Relaxed structures: GaSe

In GaSe, one Ga atom in 16 was replaced by Fe or Ni. All runs used one cell of 32 atoms, in which the atoms and the lattice relaxed.

GaSe (P63/mmc), relaxed in r2SCAN+D3(BJ):
{"group": "P6_3/mmc", "cell": {"a": 3.754, "c": 16.121}, "sites": [["Ga", "4f", "1/3", "2/3", 0.6746], ["Se", "4f", "1/3", "2/3", 0.103]]}

GaSe (P63/mmc), relaxed in rVV10:
{"group": "P6_3/mmc", "cell": {"a": 3.843, "c": 16.101}, "sites": [["Ga", "4f", "1/3", "2/3", 0.1731], ["Se", "4f", "1/3", "2/3", 0.5998]]}

GaSe (P63/mmc), relaxed in r2SCAN+rVV10:
{"group": "P6_3/mmc", "cell": {"a": 3.754, "c": 16.117}, "sites": [["Ga", "4f", "1/3", "2/3", 0.6746], ["Se", "4f", "1/3", "2/3", 0.1027]]}

Fe substituting for Ga in GaSe (P63/mmc), 1 in 16, spin-polarized, relaxed in r2SCAN+D3(BJ):
{"group": "P3m1", "cell": {"a": 7.522, "c": 16.04}, "sites": [["Fe", "1a", 0, 0, 0.1618], ["Ga", "1a", 0, 0, 0.3189], ["Ga", "1c", "2/3", "1/3", 0.6745], ["Ga", "1c", "2/3", "1/3", 0.8262], ["Ga", "3d", 0.0025, 0.5013, 0.3277], ["Ga", "3d", 0.1668, 0.3336, 0.6746], ["Ga", "3d", 0.1668, 0.3337, 0.8261], ["Ga", "3d", 0.5004, 0.0007, 0.1761], ["Se", "1a", 0, 0, 0.6031], ["Se", "1a", 0, 0, 0.8976], ["Se", "1c", "2/3", "1/3", 0.1037], ["Se", "1c", "2/3", "1/3", 0.3975], ["Se", "3d", 0, 0.5, 0.6028], ["Se", "3d", 0.1652, 0.3304, 0.3975], ["Se", "3d", 0.1691, 0.3381, 0.1027], ["Se", "3d", 0.5001, 0.0001, 0.898]]}

Fe substituting for Ga in GaSe (P63/mmc), 1 in 16, spin-polarized, relaxed in rVV10 (doubtful):
{"group": "P3m1", "cell": {"a": 7.712, "c": 15.898}, "sites": [["Fe", "1a", 0, 0, 0.1579], ["Ga", "1a", 0, 0, 0.315], ["Ga", "1c", "2/3", "1/3", 0.6725], ["Ga", "1c", "2/3", "1/3", 0.8287], ["Ga", "3d", 0.1669, 0.3337, 0.6727], ["Ga", "3d", 0.167, 0.334, 0.8286], ["Ga", "3d", 0.5003, 0.0007, 0.3291], ["Ga", "3d", 0.5009, 0.0017, 0.1737], ["Se", "1a", 0, 0, 0.5993], ["Se", "1a", 0, 0, 0.9016], ["Se", "1c", "2/3", "1/3", 0.0995], ["Se", "1c", "2/3", "1/3", 0.4036], ["Se", "3d", 0.0002, 0.5001, 0.5986], ["Se", "3d", 0.1635, 0.3269, 0.3984], ["Se", "3d", 0.1661, 0.3322, 0.1035], ["Se", "3d", 0.5, 0, 0.9027]]}

Fe substituting for Ga in GaSe (P63/mmc), 1 in 16, spin-polarized, relaxed in r2SCAN+rVV10:
{"group": "P3m1", "cell": {"a": 7.522, "c": 16.038}, "sites": [["Fe", "1a", 0, 0, 0.1618], ["Ga", "1a", 0, 0, 0.3189], ["Ga", "1c", "2/3", "1/3", 0.6744], ["Ga", "1c", "2/3", "1/3", 0.8262], ["Ga", "3d", 0.0025, 0.5013, 0.3278], ["Ga", "3d", 0.1668, 0.3336, 0.6746], ["Ga", "3d", 0.1668, 0.3337, 0.8262], ["Ga", "3d", 0.5004, 0.0007, 0.1761], ["Se", "1a", 0, 0, 0.6029], ["Se", "1a", 0, 0, 0.8979], ["Se", "1c", "2/3", "1/3", 0.1035], ["Se", "1c", "2/3", "1/3", 0.3978], ["Se", "3d", 0, 0.5, 0.6025], ["Se", "3d", 0.1651, 0.3303, 0.3978], ["Se", "3d", 0.169, 0.3381, 0.1024], ["Se", "3d", 0.5001, 0.0001, 0.8983]]}

Ni substituting for Ga in GaSe (P63/mmc), 1 in 16, spin-polarized, relaxed in r2SCAN+D3(BJ):
{"group": "P3m1", "cell": {"a": 7.536, "c": 15.81}, "sites": [["Ga", "1a", 0, 0, 0.3111], ["Ga", "1c", "2/3", "1/3", 0.6739], ["Ga", "1c", "2/3", "1/3", 0.8279], ["Ga", "3d", 0.1667, 0.3335, 0.6743], ["Ga", "3d", 0.1668, 0.3336, 0.8279], ["Ga", "3d", 0.5014, 0.0028, 0.1741], ["Ga", "3d", 0.5021, 0.0041, 0.3267], ["Ni", "1a", 0, 0, 0.1601], ["Se", "1a", 0, 0, 0.6019], ["Se", "1a", 0, 0, 0.9], ["Se", "1c", "2/3", "1/3", 0.1007], ["Se", "1c", "2/3", "1/3", 0.4022], ["Se", "3d", 0.0001, 0.5, 0.9005], ["Se", "3d", 0.0005, 0.5002, 0.6014], ["Se", "3d", 0.1625, 0.325, 0.3928], ["Se", "3d", 0.1648, 0.3296, 0.1095]]}

Ni substituting for Ga in GaSe (P63/mmc), 1 in 16, spin-polarized, relaxed in rVV10:
{"group": "P3m1", "cell": {"a": 7.707, "c": 15.828}, "sites": [["Ga", "1a", 0, 0, 0.3105], ["Ga", "1c", "2/3", "1/3", 0.6723], ["Ga", "1c", "2/3", "1/3", 0.8293], ["Ga", "3d", 0.1668, 0.3336, 0.6727], ["Ga", "3d", 0.1669, 0.3338, 0.8292], ["Ga", "3d", 0.5007, 0.0015, 0.1729], ["Ga", "3d", 0.5012, 0.0025, 0.3287], ["Ni", "1a", 0, 0, 0.1584], ["Se", "1a", 0, 0, 0.5988], ["Se", "1a", 0, 0, 0.9028], ["Se", "1c", "2/3", "1/3", 0.0986], ["Se", "1c", "2/3", "1/3", 0.4048], ["Se", "3d", 0.0001, 0.5, 0.9036], ["Se", "3d", 0.0005, 0.5002, 0.5981], ["Se", "3d", 0.1622, 0.3244, 0.3964], ["Se", "3d", 0.1636, 0.3273, 0.1065]]}

Ni substituting for Ga in GaSe (P63/mmc), 1 in 16, spin-polarized, relaxed in r2SCAN+rVV10:
{"group": "P3m1", "cell": {"a": 7.535, "c": 15.802}, "sites": [["Ga", "1a", 0, 0, 0.3104], ["Ga", "1c", "2/3", "1/3", 0.6738], ["Ga", "1c", "2/3", "1/3", 0.8281], ["Ga", "3d", 0.1667, 0.3335, 0.6742], ["Ga", "3d", 0.1668, 0.3336, 0.828], ["Ga", "3d", 0.5015, 0.003, 0.1741], ["Ga", "3d", 0.502, 0.0041, 0.3268], ["Ni", "1a", 0, 0, 0.1602], ["Se", "1a", 0, 0, 0.6016], ["Se", "1a", 0, 0, 0.9004], ["Se", "1c", "2/3", "1/3", 0.1003], ["Se", "1c", "2/3", "1/3", 0.4025], ["Se", "3d", 0.0001, 0.5001, 0.9009], ["Se", "3d", 0.0005, 0.5002, 0.6011], ["Se", "3d", 0.1623, 0.3246, 0.393], ["Se", "3d", 0.1645, 0.329, 0.1095]]}
